Crystal record: Ca2CdSb (Amm2)

Ca2CdSb was built from Ca2GaSb (Amm2; itself made from BaSn by substitution) by replacing Ga by Cd.

PBEsol: plane-wave DFT (VASP), gave the structure
PET-OMAD-S: machine-learned potential, relaxed for itself
LAK: meta-GGA DFT (VASP), relaxed for itself

Computing times, on virtual CPUs of a shared server
Method | k-points | One run
PBEsol (VASP) | 8×8×8 | 4 min on 1 CPU
LAK (VASP) | 8×8×8 | 4.1 min on 12 CPUs
PET-OMAD-S | n/a | under 1 s on 1 CPU
One run is the wall time to compute the 4-atom cell from scratch, at fixed geometry with those k-points, plus any analysis of its bands, orbitals and charges, which differs between methods.

The density of states is a broadened average over interpolated bands, and can be 20% or more from the value at the Fermi level itself. The Fermi velocity is from interpolated bands, which at times puts it 10 to 20% too low.

Property | PBEsol | PET-OMAD-S | LAK
Formation energy (eV/atom) | −0.704 | −0.709 | −0.689
Volume per atom (Å³) | 28.87 | 28.81 | 31.24
Bulk modulus (GPa) | n/a | 38 | n/a
Density of states at E_F (states/eV per atom) | 0.29 | n/a | 0.22
Shear modulus (GPa) | n/a | 22 | n/a
Debye temperature from elasticity (K) | n/a | 236 | n/a
Highest phonon at Γ (cm⁻¹) | n/a | 171 | n/a
Mean Fermi velocity (10⁵ m/s) | 4.8 | n/a | 5.6

It has no band gap in PBEsol, and the states at the Fermi level are mainly Ca d and Cd p.

At 0 K, local-orbital LDA in the program CP2K finds no imaginary vibration at the zone centre, though PET-OMAD-S finds it unstable, with imaginary vibration in a supercell of 64 atoms (down to 61i cm⁻¹).

Orthorhombic, Amm2 (No. 38), with a = 4.493 Å, b = 4.440 Å, c = 11.577 Å
Ca 2a (0, 0, 0.1376), 2b (1/2, 0, 0.8607)
Cd 2b (1/2, 0, 0.5851)
Sb 2a (0, 0, 0.4166)